Relaxed structures: Pt2In3Ga

Superlattices of Pt2In3Ga and Pd2In3Ga were built with (110) interfaces. Each has n planes of Pt and then n of Pd, and n was varied. Each stands free: its atoms and lattice relaxed, so the two kinds of layer share one in-plane lattice. The two pure crystals are given unstrained, in the same structure.

PdPtIn3Ga (Cmme), 1 + 1 superlattice, relaxed in PBEsol (VASP):
{"group": "Cmme", "cell": {"a": 8.798, "b": 8.928, "c": 6.274}, "sites": [["Ga", "4g", 0, 0.25, 0.256], ["In", "4g", 0, 0.25, 0.7577], ["In", "8l", 0.25, 0, 0.2504], ["Pd", "4c", 0, 0, 0], ["Pt", "4f", 0.25, 0.25, 0.5]]}

PdPtIn3Ga (Pma2), 2 + 2 superlattice, relaxed in PBEsol (VASP) (doubtful: differences from other cells or methods may come from unequal k-meshes, smearings or other settings):
{"group": "Pma2", "cell": {"a": 8.817, "b": 6.341, "c": 8.828}, "sites": [["Ga", "2c", 0.25, 0.2526, 0.748], ["Ga", "2c", 0.25, 0.7529, 0.2516], ["In", "2c", 0.25, 0.2534, 0.249], ["In", "2c", 0.25, 0.7541, 0.7511], ["In", "4d", 0.0004, 0.7516, 0.001], ["In", "4d", 0.0005, 0.7481, 0.499], ["Pd", "2b", 0, 0.5, 0.2491], ["Pd", "2c", 0.25, 0.0011, 0.0011], ["Pt", "2b", 0, 0.5, 0.751], ["Pt", "2c", 0.25, 0.0013, 0.499]]}

Pd2In3Ga (Pn-3m), relaxed in PBEsol (VASP):
{"group": "Pn-3m", "origin": 2, "cell": {"a": 6.263}, "sites": [["Ga", "2a", 0.25, 0.25, 0.25], ["In", "6d", 0.25, 0.25, 0.75], ["Pd", "4b", 0, 0, 0]]}
